Relaxed structures: BaMoO3

In BaMoO3, one Mo atom in 8 was replaced by Sn, Te or Hf. All runs used one cell of 40 atoms, in which the atoms and the lattice relaxed.

Sn substituting for Mo in BaMoO3 (Pm-3m), 1 in 8, relaxed in r2SCAN:
{"group": "Pm-3m", "cell": {"a": 8.103}, "sites": [["Ba", "8g", 0.2513, 0.2513, 0.2513], ["Mo", "1b", 0.5, 0.5, 0.5], ["Mo", "3c", 0, 0.5, 0.5], ["Mo", "3d", 0, 0, 0.5], ["O", "6e", 0, 0, 0.2512], ["O", "6f", 0.2493, 0.5, 0.5], ["O", "12h", 0, 0.2473, 0.5], ["Sn", "1a", 0, 0, 0]]}

Sn substituting for Mo in BaMoO3 (Pm-3m), 1 in 8, relaxed in PBEsol:
{"group": "Pm-3m", "cell": {"a": 8.048}, "sites": [["Ba", "8g", 0.2515, 0.2515, 0.2515], ["Mo", "1b", 0.5, 0.5, 0.5], ["Mo", "3c", 0, 0.5, 0.5], ["Mo", "3d", 0, 0, 0.5], ["O", "6e", 0, 0, 0.2519], ["O", "6f", 0.2496, 0.5, 0.5], ["O", "12h", 0, 0.2477, 0.5], ["Sn", "1a", 0, 0, 0]]}

Sn substituting for Mo in BaMoO3 (Pm-3m), 1 in 8, relaxed in r2SCAN+SOC:
{"group": "Pm-3m", "cell": {"a": 8.102}, "sites": [["Ba", "8g", 0.2515, 0.2515, 0.2515], ["Mo", "1b", 0.5, 0.5, 0.5], ["Mo", "3c", 0, 0.5, 0.5], ["Mo", "3d", 0, 0, 0.5], ["O", "6e", 0, 0, 0.2512], ["O", "6f", 0.2493, 0.5, 0.5], ["O", "12h", 0, 0.2473, 0.5], ["Sn", "1a", 0, 0, 0]]}

Sn substituting for Mo in BaMoO3 (Pm-3m), 1 in 8, relaxed in HSE06:
{"group": "Pm-3m", "cell": {"a": 8.061}, "sites": [["Ba", "8g", 0.2521, 0.2521, 0.2521], ["Mo", "1b", 0.5, 0.5, 0.5], ["Mo", "3c", 0, 0.5, 0.5], ["Mo", "3d", 0, 0, 0.5], ["O", "6e", 0, 0, 0.2523], ["O", "6f", 0.2476, 0.5, 0.5], ["O", "12h", 0, 0.2456, 0.5], ["Sn", "1a", 0, 0, 0]]}

Sn substituting for Mo in BaMoO3 (Pm-3m), 1 in 8, relaxed in HSEsol:
{"group": "Pm-3m", "cell": {"a": 7.998}, "sites": [["Ba", "8g", 0.252, 0.252, 0.252], ["Mo", "1b", 0.5, 0.5, 0.5], ["Mo", "3c", 0, 0.5, 0.5], ["Mo", "3d", 0, 0, 0.5], ["O", "6e", 0, 0, 0.2522], ["O", "6f", 0.2482, 0.5, 0.5], ["O", "12h", 0, 0.2459, 0.5], ["Sn", "1a", 0, 0, 0]]}

Te substituting for Mo in BaMoO3 (Pm-3m), 1 in 8, relaxed in r2SCAN (doubtful: the cell's symmetry or starting geometry may have kept it from a lower structure):
{"group": "Pm-3m", "cell": {"a": 8.148}, "sites": [["Ba", "8g", 0.2527, 0.2527, 0.2527], ["Mo", "1b", 0.5, 0.5, 0.5], ["Mo", "3c", 0, 0.5, 0.5], ["Mo", "3d", 0, 0, 0.5], ["O", "6e", 0, 0, 0.2574], ["O", "6f", 0.2491, 0.5, 0.5], ["O", "12h", 0, 0.2474, 0.5], ["Te", "1a", 0, 0, 0]]}

Te substituting for Mo in BaMoO3 (Pm-3m), 1 in 8, relaxed in PBEsol (doubtful: the cell's symmetry or starting geometry may have kept it from a lower structure):
{"group": "Pm-3m", "cell": {"a": 8.092}, "sites": [["Ba", "8g", 0.2527, 0.2527, 0.2527], ["Mo", "1b", 0.5, 0.5, 0.5], ["Mo", "3c", 0, 0.5, 0.5], ["Mo", "3d", 0, 0, 0.5], ["O", "6e", 0, 0, 0.2577], ["O", "6f", 0.2494, 0.5, 0.5], ["O", "12h", 0, 0.2478, 0.5], ["Te", "1a", 0, 0, 0]]}

Te substituting for Mo in BaMoO3 (Pm-3m), 1 in 8, relaxed in r2SCAN+SOC (doubtful: the cell's symmetry or starting geometry may have kept it from a lower structure):
{"group": "Pm-3m", "cell": {"a": 8.148}, "sites": [["Ba", "8g", 0.2528, 0.2528, 0.2528], ["Mo", "1b", 0.5, 0.5, 0.5], ["Mo", "3c", 0, 0.5, 0.5], ["Mo", "3d", 0, 0, 0.5], ["O", "6e", 0, 0, 0.2574], ["O", "6f", 0.2492, 0.5, 0.5], ["O", "12h", 0, 0.2474, 0.5], ["Te", "1a", 0, 0, 0]]}

Te substituting for Mo in BaMoO3 (Pm-3m), 1 in 8, relaxed in HSE06 (doubtful: the cell's symmetry or starting geometry may have kept it from a lower structure):
{"group": "Pm-3m", "cell": {"a": 8.105}, "sites": [["Ba", "8g", 0.2536, 0.2536, 0.2536], ["Mo", "1b", 0.5, 0.5, 0.5], ["Mo", "3c", 0, 0.5, 0.5], ["Mo", "3d", 0, 0, 0.5], ["O", "6e", 0, 0, 0.2582], ["O", "6f", 0.2472, 0.5, 0.5], ["O", "12h", 0, 0.2453, 0.5], ["Te", "1a", 0, 0, 0]]}

Te substituting for Mo in BaMoO3 (Pm-3m), 1 in 8, relaxed in HSEsol (doubtful: the cell's symmetry or starting geometry may have kept it from a lower structure):
{"group": "Pm-3m", "cell": {"a": 8.042}, "sites": [["Ba", "8g", 0.2534, 0.2534, 0.2534], ["Mo", "1b", 0.5, 0.5, 0.5], ["Mo", "3c", 0, 0.5, 0.5], ["Mo", "3d", 0, 0, 0.5], ["O", "6e", 0, 0, 0.2581], ["O", "6f", 0.2478, 0.5, 0.5], ["O", "12h", 0, 0.2458, 0.5], ["Te", "1a", 0, 0, 0]]}

Hf substituting for Mo in BaMoO3 (Pm-3m), 1 in 8, relaxed in r2SCAN:
{"group": "Pm-3m", "cell": {"a": 8.111}, "sites": [["Ba", "8g", 0.2517, 0.2517, 0.2517], ["Hf", "1a", 0, 0, 0], ["Mo", "1b", 0.5, 0.5, 0.5], ["Mo", "3c", 0, 0.5, 0.5], ["Mo", "3d", 0, 0, 0.5], ["O", "6e", 0, 0, 0.2535], ["O", "6f", 0.2493, 0.5, 0.5], ["O", "12h", 0, 0.2477, 0.5]]}

Hf substituting for Mo in BaMoO3 (Pm-3m), 1 in 8, relaxed in PBEsol:
{"group": "Pm-3m", "cell": {"a": 8.055}, "sites": [["Ba", "8g", 0.2517, 0.2517, 0.2517], ["Hf", "1a", 0, 0, 0], ["Mo", "1b", 0.5, 0.5, 0.5], ["Mo", "3c", 0, 0.5, 0.5], ["Mo", "3d", 0, 0, 0.5], ["O", "6e", 0, 0, 0.2539], ["O", "6f", 0.2496, 0.5, 0.5], ["O", "12h", 0, 0.2481, 0.5]]}

Hf substituting for Mo in BaMoO3 (Pm-3m), 1 in 8, relaxed in r2SCAN+SOC:
{"group": "Pm-3m", "cell": {"a": 8.111}, "sites": [["Ba", "8g", 0.2519, 0.2519, 0.2519], ["Hf", "1a", 0, 0, 0], ["Mo", "1b", 0.5, 0.5, 0.5], ["Mo", "3c", 0, 0.5, 0.5], ["Mo", "3d", 0, 0, 0.5], ["O", "6e", 0, 0, 0.2536], ["O", "6f", 0.2494, 0.5, 0.5], ["O", "12h", 0, 0.2477, 0.5]]}

Hf substituting for Mo in BaMoO3 (Pm-3m), 1 in 8, relaxed in HSE06:
{"group": "Pm-3m", "cell": {"a": 8.07}, "sites": [["Ba", "8g", 0.2525, 0.2525, 0.2525], ["Hf", "1a", 0, 0, 0], ["Mo", "1b", 0.5, 0.5, 0.5], ["Mo", "3c", 0, 0.5, 0.5], ["Mo", "3d", 0, 0, 0.5], ["O", "6e", 0, 0, 0.2547], ["O", "6f", 0.2477, 0.5, 0.5], ["O", "12h", 0, 0.2462, 0.5]]}

Hf substituting for Mo in BaMoO3 (Pm-3m), 1 in 8, relaxed in HSEsol:
{"group": "Pm-3m", "cell": {"a": 8.007}, "sites": [["Ba", "8g", 0.2524, 0.2524, 0.2524], ["Hf", "1a", 0, 0, 0], ["Mo", "1b", 0.5, 0.5, 0.5], ["Mo", "3c", 0, 0.5, 0.5], ["Mo", "3d", 0, 0, 0.5], ["O", "6e", 0, 0, 0.2546], ["O", "6f", 0.2482, 0.5, 0.5], ["O", "12h", 0, 0.2465, 0.5]]}
